Relaxed structures: Ta5Ge3

One point defect at a time was put into Ta5Ge3: Ge vacancy (9-fold site); Ta vacancy (11-fold site); Ta vacancy (4-fold site). The perfect cell has 32 atoms. Its lattice was held, and the atoms relaxed.

A neutral Ge vacancy (9-fold site) in Ta5Ge3 (Fmmm), 32-atom cell, relaxed in PBE:
{"group": "Cmm2", "cell": {"a": 9.426, "b": 12.102, "c": 9.426}, "sites": [["Ge", "2a", 0, 0, 0.1159], ["Ge", "2a", 0, 0, 0.3921], ["Ge", "2b", 0, 0.5, 0.8675], ["Ge", "4c", 0.25, 0.25, 0.4981], ["Ge", "4c", 0.25, 0.25, 0.9966], ["Ge", "4d", 0.1355, 0.5, 0.2516], ["Ge", "4d", 0.1381, 0, 0.7493], ["Ta", "4d", 0.2422, 0.5, 0.5035], ["Ta", "4d", 0.2484, 0.5, 0.0001], ["Ta", "4e", 0, 0.1522, 0.9127], ["Ta", "4e", 0, 0.1568, 0.5929], ["Ta", "4e", 0, 0.3485, 0.0878], ["Ta", "4e", 0, 0.3548, 0.425], ["Ta", "8f", 0.1585, 0.347, 0.7451], ["Ta", "8f", 0.1612, 0.1538, 0.2489]]}

A neutral Ta vacancy (11-fold site) in Ta5Ge3 (Fmmm), 32-atom cell, relaxed in PBE:
31
Lattice="-3.3325 3.3325 -6.0508 3.3325 -3.3325 -6.0508 -6.6651 -6.6651 0" pbc="T T T"
Ta -3.325 -3.29 -12.038
Ta -0.043 -0.008 -12.038
Ta -4.439 -5.558 -10.285
Ta -2.271 -1.061 -10.228
Ge -3.32 -3.334 -9.083
Ge 0.002 -0.013 -9.083
Ta -4.429 -7.719 -7.899
Ta -2.279 -5.569 -7.899
Ta -5.568 -4.43 -7.916
Ta -1.082 -2.251 -7.895
Ta -4.384 -1.066 -7.915
Ta -2.266 1.052 -7.915
Ge -2.288 -7.71 -6.326
Ge -7.6 -4.17 -6.15
Ge -5.828 -2.398 -6.15
Ta -6.677 -6.644 -6.012
Ge -4.219 -5.779 -5.996
Ge -0.926 -4.223 -6.031
Ta -3.353 -3.321 -6.012
Ge 0.891 -2.406 -6.031
Ge -2.426 -0.907 -6.045
Ge -4.238 0.905 -6.029
Ta -4.374 -7.762 -4.195
Ta -2.235 -5.623 -4.195
Ta -5.652 -4.346 -4.183
Ta -1.099 -2.234 -4.174
Ta -4.391 -1.109 -4.191
Ta -2.224 1.058 -4.191
Ge -6.555 -6.625 -2.94
Ge -3.373 -3.443 -2.94
Ta -2.269 -1.064 -1.868

A neutral Ta vacancy (4-fold site) in Ta5Ge3 (Fmmm), 32-atom cell, relaxed in PBE:
{"group": "C2/m", "cell": {"a": 9.426, "b": 12.102, "c": 9.426, "beta": 90.0}, "sites": [["Ge", "4g", 0, 0.2488, 0], ["Ge", "4h", 0, 0.2446, 0.5], ["Ge", "4i", 0.0986, 0.5, 0.2261], ["Ge", "4i", 0.1207, 0, 0.7498], ["Ge", "4i", 0.2253, 0.5, 0.8993], ["Ge", "4i", 0.2485, 0.5, 0.6183], ["Ta", "2a", 0, 0, 0], ["Ta", "2c", 0, 0, 0.5], ["Ta", "2d", 0, 0.5, 0.5], ["Ta", "8j", 0.0887, 0.1489, 0.247], ["Ta", "8j", 0.0904, 0.3406, 0.7454], ["Ta", "8j", 0.2462, 0.3483, 0.4111], ["Ta", "8j", 0.2472, 0.1568, 0.9096]]}
